Relaxed structures: Sc3InAl2N6

A uniaxial stress strained Sc3InAl2N6 along [010]. Positive strain is tensile. Indices refer to the conventional cell of the ordered crystal (Amm2). The atoms and the rest of the lattice relaxed, so that the only stress is the imposed one.

Sc3InAl2N6 (Amm2), relaxed in HSE06 (VASP):
{"group": "Amm2", "cell": {"a": 4.425, "b": 4.44, "c": 12.991}, "sites": [["Al", "2a", 0, 0, 0.3321], ["Al", "2b", 0.5, 0, 0.1695], ["In", "2a", 0, 0, 0.667], ["N", "2a", 0, 0, 0.1776], ["N", "2a", 0, 0, 0.4862], ["N", "2a", 0, 0, 0.8382], ["N", "2b", 0.5, 0, 0.0111], ["N", "2b", 0.5, 0, 0.3238], ["N", "2b", 0.5, 0, 0.665], ["Sc", "2a", 0, 0, 0.0019], ["Sc", "2b", 0.5, 0, 0.498], ["Sc", "2b", 0.5, 0, 0.8299]]}

Sc3InAl2N6 (Amm2), -2.4% uniaxial strain along [010], relaxed in HSE06 (VASP):
{"group": "Amm2", "cell": {"a": 4.451, "b": 4.334, "c": 13.088}, "sites": [["Al", "2a", 0, 0, 0.6677], ["Al", "2b", 0.5, 0, 0.8305], ["In", "2a", 0, 0, 0.333], ["N", "2a", 0, 0, 0.1621], ["N", "2a", 0, 0, 0.5138], ["N", "2a", 0, 0, 0.8224], ["N", "2b", 0.5, 0, 0.3348], ["N", "2b", 0.5, 0, 0.6759], ["N", "2b", 0.5, 0, 0.9889], ["Sc", "2a", 0, 0, 0.9987], ["Sc", "2b", 0.5, 0, 0.1705], ["Sc", "2b", 0.5, 0, 0.5016]]}

Sc3InAl2N6 (Amm2), -2.4% uniaxial strain along [010], relaxed in PBEsol (GPAW):
{"group": "Amm2", "cell": {"a": 4.434, "b": 4.316, "c": 13.089}, "sites": [["Al", "2a", 0, 0, 0.6671], ["Al", "2b", 0.5, 0, 0.8308], ["In", "2a", 0, 0, 0.3337], ["N", "2a", 0, 0, 0.1617], ["N", "2a", 0, 0, 0.5136], ["N", "2a", 0, 0, 0.8227], ["N", "2b", 0.5, 0, 0.3348], ["N", "2b", 0.5, 0, 0.6749], ["N", "2b", 0.5, 0, 0.9899], ["Sc", "2a", 0, 0, 0.9988], ["Sc", "2b", 0.5, 0, 0.1702], ["Sc", "2b", 0.5, 0, 0.5019]]}

Sc3InAl2N6 (Amm2), -2.4% uniaxial strain along [010], relaxed in r2SCAN (VASP):
{"group": "Amm2", "cell": {"a": 4.462, "b": 4.345, "c": 13.124}, "sites": [["Al", "2a", 0, 0, 0.6676], ["Al", "2b", 0.5, 0, 0.8305], ["In", "2a", 0, 0, 0.3333], ["N", "2a", 0, 0, 0.162], ["N", "2a", 0, 0, 0.5146], ["N", "2a", 0, 0, 0.8219], ["N", "2b", 0.5, 0, 0.3348], ["N", "2b", 0.5, 0, 0.6761], ["N", "2b", 0.5, 0, 0.9881], ["Sc", "2a", 0, 0, 0.9987], ["Sc", "2b", 0.5, 0, 0.1705], ["Sc", "2b", 0.5, 0, 0.5018]]}

Sc3InAl2N6 (Amm2), -1.2% uniaxial strain along [010], relaxed in HSE06 (VASP):
{"group": "Amm2", "cell": {"a": 4.438, "b": 4.387, "c": 13.038}, "sites": [["Al", "2a", 0, 0, 0.6678], ["Al", "2b", 0.5, 0, 0.8305], ["In", "2a", 0, 0, 0.3329], ["N", "2a", 0, 0, 0.162], ["N", "2a", 0, 0, 0.5138], ["N", "2a", 0, 0, 0.8224], ["N", "2b", 0.5, 0, 0.3349], ["N", "2b", 0.5, 0, 0.6761], ["N", "2b", 0.5, 0, 0.989], ["Sc", "2a", 0, 0, 0.9984], ["Sc", "2b", 0.5, 0, 0.1703], ["Sc", "2b", 0.5, 0, 0.5018]]}

Sc3InAl2N6 (Amm2), -1.2% uniaxial strain along [010], relaxed in PBEsol (GPAW):
{"group": "Amm2", "cell": {"a": 4.421, "b": 4.369, "c": 13.04}, "sites": [["Al", "2a", 0, 0, 0.6672], ["Al", "2b", 0.5, 0, 0.8308], ["In", "2a", 0, 0, 0.3336], ["N", "2a", 0, 0, 0.1615], ["N", "2a", 0, 0, 0.5136], ["N", "2a", 0, 0, 0.8228], ["N", "2b", 0.5, 0, 0.3349], ["N", "2b", 0.5, 0, 0.6751], ["N", "2b", 0.5, 0, 0.99], ["Sc", "2a", 0, 0, 0.9985], ["Sc", "2b", 0.5, 0, 0.1699], ["Sc", "2b", 0.5, 0, 0.502]]}

Sc3InAl2N6 (Amm2), -1.2% uniaxial strain along [010], relaxed in r2SCAN (VASP):
{"group": "Amm2", "cell": {"a": 4.449, "b": 4.399, "c": 13.074}, "sites": [["Al", "2a", 0, 0, 0.6677], ["Al", "2b", 0.5, 0, 0.8305], ["In", "2a", 0, 0, 0.3333], ["N", "2a", 0, 0, 0.1619], ["N", "2a", 0, 0, 0.5146], ["N", "2a", 0, 0, 0.822], ["N", "2b", 0.5, 0, 0.3349], ["N", "2b", 0.5, 0, 0.6763], ["N", "2b", 0.5, 0, 0.9882], ["Sc", "2a", 0, 0, 0.9985], ["Sc", "2b", 0.5, 0, 0.1703], ["Sc", "2b", 0.5, 0, 0.502]]}

Sc3InAl2N6 (Amm2), +1.2% uniaxial strain along [010], relaxed in HSE06 (VASP):
{"group": "Amm2", "cell": {"a": 4.414, "b": 4.494, "c": 12.948}, "sites": [["Al", "2a", 0, 0, 0.3319], ["Al", "2b", 0.5, 0, 0.1694], ["In", "2a", 0, 0, 0.667], ["N", "2a", 0, 0, 0.1776], ["N", "2a", 0, 0, 0.4861], ["N", "2a", 0, 0, 0.8383], ["N", "2b", 0.5, 0, 0.0111], ["N", "2b", 0.5, 0, 0.3236], ["N", "2b", 0.5, 0, 0.6649], ["Sc", "2a", 0, 0, 0.0022], ["Sc", "2b", 0.5, 0, 0.4977], ["Sc", "2b", 0.5, 0, 0.8301]]}

Sc3InAl2N6 (Amm2), +1.2% uniaxial strain along [010], relaxed in PBEsol (GPAW):
{"group": "Amm2", "cell": {"a": 4.398, "b": 4.475, "c": 12.953}, "sites": [["Al", "2a", 0, 0, 0.3325], ["Al", "2b", 0.5, 0, 0.1691], ["In", "2a", 0, 0, 0.6665], ["N", "2a", 0, 0, 0.1771], ["N", "2a", 0, 0, 0.4865], ["N", "2a", 0, 0, 0.8387], ["N", "2b", 0.5, 0, 0.01], ["N", "2b", 0.5, 0, 0.3245], ["N", "2b", 0.5, 0, 0.665], ["Sc", "2a", 0, 0, 0.002], ["Sc", "2b", 0.5, 0, 0.4976], ["Sc", "2b", 0.5, 0, 0.8305]]}

Sc3InAl2N6 (Amm2), +1.2% uniaxial strain along [010], relaxed in r2SCAN (VASP):
{"group": "Amm2", "cell": {"a": 4.425, "b": 4.506, "c": 12.986}, "sites": [["Al", "2a", 0, 0, 0.332], ["Al", "2b", 0.5, 0, 0.1695], ["In", "2a", 0, 0, 0.6667], ["N", "2a", 0, 0, 0.178], ["N", "2a", 0, 0, 0.4854], ["N", "2a", 0, 0, 0.8383], ["N", "2b", 0.5, 0, 0.0118], ["N", "2b", 0.5, 0, 0.3234], ["N", "2b", 0.5, 0, 0.6649], ["Sc", "2a", 0, 0, 0.0021], ["Sc", "2b", 0.5, 0, 0.4976], ["Sc", "2b", 0.5, 0, 0.8302]]}

Sc3InAl2N6 (Amm2), +2.4% uniaxial strain along [010], relaxed in HSE06 (VASP):
{"group": "Amm2", "cell": {"a": 4.402, "b": 4.547, "c": 12.908}, "sites": [["Al", "2a", 0, 0, 0.3318], ["Al", "2b", 0.5, 0, 0.1694], ["In", "2a", 0, 0, 0.667], ["N", "2a", 0, 0, 0.1776], ["N", "2a", 0, 0, 0.4861], ["N", "2a", 0, 0, 0.8384], ["N", "2b", 0.5, 0, 0.0112], ["N", "2b", 0.5, 0, 0.3235], ["N", "2b", 0.5, 0, 0.6648], ["Sc", "2a", 0, 0, 0.0025], ["Sc", "2b", 0.5, 0, 0.4975], ["Sc", "2b", 0.5, 0, 0.8303]]}

Sc3InAl2N6 (Amm2), +2.4% uniaxial strain along [010], relaxed in PBEsol (GPAW):
{"group": "Amm2", "cell": {"a": 4.388, "b": 4.528, "c": 12.914}, "sites": [["Al", "2a", 0, 0, 0.3324], ["Al", "2b", 0.5, 0, 0.169], ["In", "2a", 0, 0, 0.6665], ["N", "2a", 0, 0, 0.1771], ["N", "2a", 0, 0, 0.4865], ["N", "2a", 0, 0, 0.8388], ["N", "2b", 0.5, 0, 0.01], ["N", "2b", 0.5, 0, 0.3243], ["N", "2b", 0.5, 0, 0.6649], ["Sc", "2a", 0, 0, 0.0023], ["Sc", "2b", 0.5, 0, 0.4974], ["Sc", "2b", 0.5, 0, 0.8307]]}

Sc3InAl2N6 (Amm2), +2.4% uniaxial strain along [010], relaxed in r2SCAN (VASP):
{"group": "Amm2", "cell": {"a": 4.414, "b": 4.559, "c": 12.946}, "sites": [["Al", "2a", 0, 0, 0.3319], ["Al", "2b", 0.5, 0, 0.1695], ["In", "2a", 0, 0, 0.6666], ["N", "2a", 0, 0, 0.178], ["N", "2a", 0, 0, 0.4854], ["N", "2a", 0, 0, 0.8384], ["N", "2b", 0.5, 0, 0.0119], ["N", "2b", 0.5, 0, 0.3232], ["N", "2b", 0.5, 0, 0.6648], ["Sc", "2a", 0, 0, 0.0024], ["Sc", "2b", 0.5, 0, 0.4974], ["Sc", "2b", 0.5, 0, 0.8304]]}

Sc3InAl2N6 (Amm2), +2.4% uniaxial strain along [010], other dimensions held, relaxed in HSE06 (VASP):
{"group": "Amm2", "cell": {"a": 4.425, "b": 4.547, "c": 12.992}, "sites": [["Al", "2a", 0, 0, 0.3318], ["Al", "2b", 0.5, 0, 0.1695], ["In", "2a", 0, 0, 0.6672], ["N", "2a", 0, 0, 0.1777], ["N", "2a", 0, 0, 0.4861], ["N", "2a", 0, 0, 0.8383], ["N", "2b", 0.5, 0, 0.0112], ["N", "2b", 0.5, 0, 0.3235], ["N", "2b", 0.5, 0, 0.6649], ["Sc", "2a", 0, 0, 0.0021], ["Sc", "2b", 0.5, 0, 0.4977], ["Sc", "2b", 0.5, 0, 0.83]]}

Sc3InAl2N6 (Amm2), +2.4% uniaxial strain along [010], other dimensions held, relaxed in PBEsol (GPAW):
{"group": "Amm2", "cell": {"a": 4.409, "b": 4.528, "c": 12.995}, "sites": [["Al", "2a", 0, 0, 0.3324], ["Al", "2b", 0.5, 0, 0.1691], ["In", "2a", 0, 0, 0.6667], ["N", "2a", 0, 0, 0.1772], ["N", "2a", 0, 0, 0.4865], ["N", "2a", 0, 0, 0.8388], ["N", "2b", 0.5, 0, 0.01], ["N", "2b", 0.5, 0, 0.3244], ["N", "2b", 0.5, 0, 0.6649], ["Sc", "2a", 0, 0, 0.002], ["Sc", "2b", 0.5, 0, 0.4976], ["Sc", "2b", 0.5, 0, 0.8304]]}

Sc3InAl2N6 (Amm2), +2.4% uniaxial strain along [010], other dimensions held, relaxed in r2SCAN (VASP):
{"group": "Amm2", "cell": {"a": 4.437, "b": 4.559, "c": 13.029}, "sites": [["Al", "2a", 0, 0, 0.332], ["Al", "2b", 0.5, 0, 0.1695], ["In", "2a", 0, 0, 0.6668], ["N", "2a", 0, 0, 0.1781], ["N", "2a", 0, 0, 0.4854], ["N", "2a", 0, 0, 0.8384], ["N", "2b", 0.5, 0, 0.0119], ["N", "2b", 0.5, 0, 0.3233], ["N", "2b", 0.5, 0, 0.6649], ["Sc", "2a", 0, 0, 0.0021], ["Sc", "2b", 0.5, 0, 0.4976], ["Sc", "2b", 0.5, 0, 0.8301]]}
